Relaxed structures: SnGeSTe

Biaxial strain was applied to SnGeSTe in the (100) plane. Positive strain is tensile. Indices refer to the conventional cell of the ordered crystal (Pm). The atoms and the rest of the lattice relaxed, so that the only stress is the imposed one.

SnGeSTe (Pm), relaxed in PBEsol (our DFT code):
{"group": "Pm", "cell": {"a": 4.556, "b": 4.065, "c": 5.847, "beta": 92.77}, "sites": [["Ge", "1a", 0.0709, 0, 0.0127], ["S", "1b", 0.4037, 0.5, 0.0257], ["Sn", "1b", 0.4744, 0.5, 0.4878], ["Te", "1a", 0.967, 0, 0.5159]]}

SnGeSTe (Pm), relaxed in optB86b-vdW (VASP):
{"group": "Pm", "cell": {"a": 4.587, "b": 4.114, "c": 5.922, "beta": 92.44}, "sites": [["Ge", "1a", 0.07, 0, 0.0126], ["S", "1b", 0.4096, 0.5, 0.0254], ["Sn", "1b", 0.473, 0.5, 0.4871], ["Te", "1a", 0.9633, 0, 0.5169]]}

SnGeSTe (Pm), relaxed in rev-vdW-DF2 (CP2K):
{"group": "Pm", "cell": {"a": 4.647, "b": 4.172, "c": 6.006, "beta": 93.86}, "sites": [["Ge", "1a", 0.0675, 0, 0.0066], ["S", "1b", 0.4048, 0.5, 0.0263], ["Sn", "1b", 0.4838, 0.5, 0.4869], ["Te", "1a", 0.9599, 0, 0.5222]]}

SnGeSTe (Pm), -1% biaxial strain in the (100) plane, relaxed in PBEsol (our DFT code):
{"group": "Pm", "cell": {"a": 4.59, "b": 4.025, "c": 5.789, "beta": 91.9}, "sites": [["Ge", "1a", 0.0732, 0, 0.013], ["S", "1b", 0.4064, 0.5, 0.022], ["Sn", "1b", 0.4735, 0.5, 0.4921], ["Te", "1a", 0.963, 0, 0.5149]]}

SnGeSTe (Pm), -1% biaxial strain in the (100) plane, relaxed in optB86b-vdW (VASP):
{"group": "Pm", "cell": {"a": 4.622, "b": 4.072, "c": 5.864, "beta": 91.57}, "sites": [["Ge", "1a", 0.0725, 0, 0.013], ["S", "1b", 0.4122, 0.5, 0.0215], ["Sn", "1b", 0.4721, 0.5, 0.4921], ["Te", "1a", 0.9591, 0, 0.5154]]}

SnGeSTe (Pm), -1% biaxial strain in the (100) plane, relaxed in mBEEF (VASP):
{"group": "Pm", "cell": {"a": 4.687, "b": 4.056, "c": 5.935, "beta": 96.35}, "sites": [["Ge", "1a", 0.0607, 0, 0.0072], ["S", "1b", 0.3827, 0.5, 0.0386], ["Sn", "1b", 0.4866, 0.5, 0.4816], ["Te", "1a", 0.986, 0, 0.5146]]}

SnGeSTe (Pm), -1% biaxial strain in the (100) plane, relaxed in rev-vdW-DF2 (CP2K):
{"group": "Pm", "cell": {"a": 4.689, "b": 4.131, "c": 5.946, "beta": 92.76}, "sites": [["Ge", "1a", 0.07, 0, 0.0092], ["S", "1b", 0.4058, 0.5, 0.0227], ["Sn", "1b", 0.4855, 0.5, 0.4924], ["Te", "1a", 0.9547, 0, 0.5177]]}

SnGeSTe (Pm), -0.5% biaxial strain in the (100) plane, relaxed in PBEsol (our DFT code):
{"group": "Pm", "cell": {"a": 4.572, "b": 4.046, "c": 5.818, "beta": 92.29}, "sites": [["Ge", "1a", 0.072, 0, 0.0129], ["S", "1b", 0.4051, 0.5, 0.0238], ["Sn", "1b", 0.4739, 0.5, 0.4899], ["Te", "1a", 0.9649, 0, 0.5155]]}

SnGeSTe (Pm), -0.5% biaxial strain in the (100) plane, relaxed in optB86b-vdW (VASP):
{"group": "Pm", "cell": {"a": 4.605, "b": 4.093, "c": 5.893, "beta": 92.05}, "sites": [["Ge", "1a", 0.0712, 0, 0.0128], ["S", "1b", 0.4109, 0.5, 0.0237], ["Sn", "1b", 0.4725, 0.5, 0.4894], ["Te", "1a", 0.9613, 0, 0.5161]]}

SnGeSTe (Pm), -0.5% biaxial strain in the (100) plane, relaxed in rev-vdW-DF2 (CP2K):
{"group": "Pm", "cell": {"a": 4.667, "b": 4.152, "c": 5.976, "beta": 93.37}, "sites": [["Ge", "1a", 0.0686, 0, 0.0079], ["S", "1b", 0.4053, 0.5, 0.0247], ["Sn", "1b", 0.4847, 0.5, 0.4893], ["Te", "1a", 0.9574, 0, 0.5201]]}

SnGeSTe (Pm), +0.5% biaxial strain in the (100) plane, relaxed in PBEsol (our DFT code):
{"group": "Pm", "cell": {"a": 4.54, "b": 4.086, "c": 5.876, "beta": 93.27}, "sites": [["Ge", "1a", 0.0697, 0, 0.0122], ["S", "1b", 0.4022, 0.5, 0.0276], ["Sn", "1b", 0.4749, 0.5, 0.4857], ["Te", "1a", 0.9691, 0, 0.5164]]}

SnGeSTe (Pm), +0.5% biaxial strain in the (100) plane, relaxed in optB86b-vdW (VASP):
{"group": "Pm", "cell": {"a": 4.571, "b": 4.134, "c": 5.953, "beta": 92.94}, "sites": [["Ge", "1a", 0.0686, 0, 0.012], ["S", "1b", 0.4081, 0.5, 0.0274], ["Sn", "1b", 0.4736, 0.5, 0.4851], ["Te", "1a", 0.9657, 0, 0.5176]]}

SnGeSTe (Pm), +0.5% biaxial strain in the (100) plane, relaxed in rev-vdW-DF2 (CP2K):
{"group": "Pm", "cell": {"a": 4.624, "b": 4.194, "c": 6.037, "beta": 94.25}, "sites": [["Ge", "1a", 0.0664, 0, 0.0052], ["S", "1b", 0.4045, 0.5, 0.0278], ["Sn", "1b", 0.4825, 0.5, 0.4844], ["Te", "1a", 0.9626, 0, 0.5246]]}

SnGeSTe (Pm), +1% biaxial strain in the (100) plane, relaxed in PBEsol (our DFT code):
{"group": "Pm", "cell": {"a": 4.525, "b": 4.107, "c": 5.906, "beta": 93.73}, "sites": [["Ge", "1a", 0.0682, 0, 0.0119], ["S", "1b", 0.4004, 0.5, 0.0294], ["Sn", "1b", 0.4758, 0.5, 0.4839], ["Te", "1a", 0.9716, 0, 0.5168]]}

SnGeSTe (Pm), +1% biaxial strain in the (100) plane, relaxed in optB86b-vdW (VASP):
{"group": "Pm", "cell": {"a": 4.555, "b": 4.155, "c": 5.982, "beta": 93.3}, "sites": [["Ge", "1a", 0.0675, 0, 0.0115], ["S", "1b", 0.4068, 0.5, 0.0288], ["Sn", "1b", 0.474, 0.5, 0.4831], ["Te", "1a", 0.9677, 0, 0.5186]]}

SnGeSTe (Pm), +1% biaxial strain in the (100) plane, relaxed in rev-vdW-DF2 (CP2K):
{"group": "Pm", "cell": {"a": 4.605, "b": 4.215, "c": 6.067, "beta": 94.63}, "sites": [["Ge", "1a", 0.0655, 0, 0.0039], ["S", "1b", 0.4042, 0.5, 0.0291], ["Sn", "1b", 0.4814, 0.5, 0.4822], ["Te", "1a", 0.965, 0, 0.5268]]}

SnGeSTe (Pm), +1% biaxial strain in the (100) plane, other dimensions held, relaxed in PBEsol (our DFT code):
{"group": "Pm", "cell": {"a": 4.555, "b": 4.107, "c": 5.905, "beta": 92.79}, "sites": [["Ge", "1a", 0.0715, 0, 0.0134], ["S", "1b", 0.4011, 0.5, 0.0279], ["Sn", "1b", 0.4742, 0.5, 0.4834], ["Te", "1a", 0.9692, 0, 0.5174]]}

SnGeSTe (Pm), +1% biaxial strain in the (100) plane, other dimensions held, relaxed in optB86b-vdW (VASP):
{"group": "Pm", "cell": {"a": 4.586, "b": 4.155, "c": 5.982, "beta": 92.46}, "sites": [["Ge", "1a", 0.0705, 0, 0.013], ["S", "1b", 0.4072, 0.5, 0.0275], ["Sn", "1b", 0.4727, 0.5, 0.4826], ["Te", "1a", 0.9657, 0, 0.5188]]}

SnGeSTe (Pm), +1% biaxial strain in the (100) plane, other dimensions held, relaxed in rev-vdW-DF2 (CP2K):
{"group": "Pm", "cell": {"a": 4.645, "b": 4.215, "c": 6.067, "beta": 93.88}, "sites": [["Ge", "1a", 0.0681, 0, 0.0053], ["S", "1b", 0.4034, 0.5, 0.0278], ["Sn", "1b", 0.4822, 0.5, 0.4825], ["Te", "1a", 0.9623, 0, 0.5264]]}
